Relaxed structures: Sc2RhPd

In Sc2RhPd, one Pd atom in 8 was replaced by Li or Ni. All runs used one cell of 32 atoms, in which the atoms and the lattice relaxed.

Sc2RhPd (P4/mmm), relaxed in r2SCAN:
{"group": "P4/mmm", "cell": {"a": 3.225, "c": 6.612}, "sites": [["Pd", "1d", 0.5, 0.5, 0.5], ["Rh", "1c", 0.5, 0.5, 0], ["Sc", "2g", 0, 0, 0.2436]]}

Sc2RhPd (P4/mmm), relaxed in PBEsol:
{"group": "P4/mmm", "cell": {"a": 3.199, "c": 6.561}, "sites": [["Pd", "1d", 0.5, 0.5, 0.5], ["Rh", "1c", 0.5, 0.5, 0], ["Sc", "2g", 0, 0, 0.2436]]}

Sc2RhPd (P4/mmm), relaxed in HSE06:
{"group": "P4/mmm", "cell": {"a": 3.206, "c": 6.702}, "sites": [["Pd", "1d", 0.5, 0.5, 0.5], ["Rh", "1c", 0.5, 0.5, 0], ["Sc", "2g", 0, 0, 0.243]]}

Li substituting for Pd in Sc2RhPd (P4/mmm), 1 in 8, relaxed in r2SCAN:
{"group": "I4/mmm", "cell": {"a": 9.124, "c": 13.264}, "sites": [["Li", "2a", 0, 0, 0], ["Pd", "2b", 0, 0, 0.5], ["Pd", "4c", 0, 0.5, 0], ["Pd", "8h", 0.2483, 0.2483, 0], ["Rh", "4d", 0, 0.5, 0.25], ["Rh", "4e", 0, 0, 0.2496], ["Rh", "8f", 0.25, 0.25, 0.25], ["Sc", "16n", 0, 0.2498, 0.3724], ["Sc", "16n", 0, 0.2522, 0.1302]]}

Li substituting for Pd in Sc2RhPd (P4/mmm), 1 in 8, relaxed in PBEsol:
{"group": "I4/mmm", "cell": {"a": 9.052, "c": 13.151}, "sites": [["Li", "2a", 0, 0, 0], ["Pd", "2b", 0, 0, 0.5], ["Pd", "4c", 0, 0.5, 0], ["Pd", "8h", 0.2487, 0.2487, 0], ["Rh", "4d", 0, 0.5, 0.25], ["Rh", "4e", 0, 0, 0.2497], ["Rh", "8f", 0.25, 0.25, 0.25], ["Sc", "16n", 0, 0.2499, 0.3723], ["Sc", "16n", 0, 0.2521, 0.1301]]}

Li substituting for Pd in Sc2RhPd (P4/mmm), 1 in 8, relaxed in HSE06:
{"group": "I4/mmm", "cell": {"a": 9.087, "c": 13.375}, "sites": [["Li", "2a", 0, 0, 0], ["Pd", "2b", 0, 0, 0.5], ["Pd", "4c", 0, 0.5, 0], ["Pd", "8h", 0.249, 0.249, 0], ["Rh", "4d", 0, 0.5, 0.25], ["Rh", "4e", 0, 0, 0.2503], ["Rh", "8f", 0.25, 0.25, 0.25], ["Sc", "16n", 0, 0.25, 0.3724], ["Sc", "16n", 0, 0.2517, 0.1302]]}

Ni substituting for Pd in Sc2RhPd (P4/mmm), 1 in 8, relaxed in r2SCAN:
{"group": "I4/mmm", "cell": {"a": 9.102, "c": 13.186}, "sites": [["Ni", "2a", 0, 0, 0], ["Pd", "2b", 0, 0, 0.5], ["Pd", "4c", 0, 0.5, 0], ["Pd", "8h", 0.2499, 0.2499, 0], ["Rh", "4d", 0, 0.5, 0.25], ["Rh", "4e", 0, 0, 0.25], ["Rh", "8f", 0.25, 0.25, 0.25], ["Sc", "16n", 0, 0.2466, 0.1262], ["Sc", "16n", 0, 0.251, 0.3711]]}

Ni substituting for Pd in Sc2RhPd (P4/mmm), 1 in 8, relaxed in PBEsol:
{"group": "I4/mmm", "cell": {"a": 9.029, "c": 13.08}, "sites": [["Ni", "2a", 0, 0, 0], ["Pd", "2b", 0, 0, 0.5], ["Pd", "4c", 0, 0.5, 0], ["Pd", "8h", 0.2497, 0.2497, 0.5], ["Rh", "4d", 0, 0.5, 0.25], ["Rh", "4e", 0, 0, 0.2502], ["Rh", "8f", 0.25, 0.25, 0.25], ["Sc", "16n", 0, 0.2466, 0.1262], ["Sc", "16n", 0, 0.251, 0.3711]]}

Ni substituting for Pd in Sc2RhPd (P4/mmm), 1 in 8, relaxed in HSE06:
{"group": "I4/mmm", "cell": {"a": 9.069, "c": 13.297}, "sites": [["Ni", "2a", 0, 0, 0], ["Pd", "2b", 0, 0, 0.5], ["Pd", "4c", 0, 0.5, 0], ["Pd", "8h", 0.2498, 0.2498, 0], ["Rh", "4d", 0, 0.5, 0.25], ["Rh", "4e", 0, 0, 0.2501], ["Rh", "8f", 0.25, 0.25, 0.25], ["Sc", "16n", 0, 0.2468, 0.1264], ["Sc", "16n", 0, 0.2511, 0.371]]}
